Relaxed structures: S

Films of S with (001) faces were cut to different thicknesses. Each has the bulk's composition, and bare surfaces. The in-plane lattice was held at the bulk's, and all atoms relaxed.

The (001) surface of S (Pm-3m), 5.1 Å film, relaxed in PBEsol (GPAW):
2
Lattice="2.538 0.0001 0 -0.0001 2.538 0 0 0 15.5387" pbc="T T F"
S 0 2.537 6.437
S 0 2.537 9.102

The (001) surface of S (Pm-3m), 10.2 Å film, relaxed in PBEsol (GPAW) (doubtful: the cells may differ in a second way, such as a distortion that only some of them made, so their differences needn't come from the stated change):
4
Lattice="2.538 0.0001 0 -0.0001 2.538 0 0 0 20.6162" pbc="T T F"
S 0 0.016 6.532
S 0 0.004 9.183
S 0 2.532 11.433
S 0 2.521 14.084

The (001) surface of S (Pm-3m), 15.2 Å film, relaxed in PBEsol (GPAW) (doubtful: the cells may differ in a second way, such as a distortion that only some of them made, so their differences needn't come from the stated change):
6
Lattice="2.538 0.0001 0 -0.0001 2.538 0 0 0 25.6937" pbc="T T F"
S 2.537 0.007 6.572
S 2.537 0.005 9.102
S 2.538 0.003 11.441
S 2.538 2.533 14.253
S 0 2.531 16.592
S 0 2.529 19.122

The (001) surface of S (Pm-3m), 20.3 Å film, relaxed in PBEsol (GPAW) (doubtful: the cells may differ in a second way, such as a distortion that only some of them made, so their differences needn't come from the stated change):
8
Lattice="2.538 0.0001 0 -0.0001 2.538 0 0 0 30.7712" pbc="T T F"
S 0.005 0.008 6.287
S 0.004 0.006 8.949
S 0.003 0.004 11.198
S 0.002 0.002 13.871
S 2.535 2.533 16.901
S 2.534 2.531 19.573
S 2.533 2.529 21.823
S 2.532 2.527 24.485
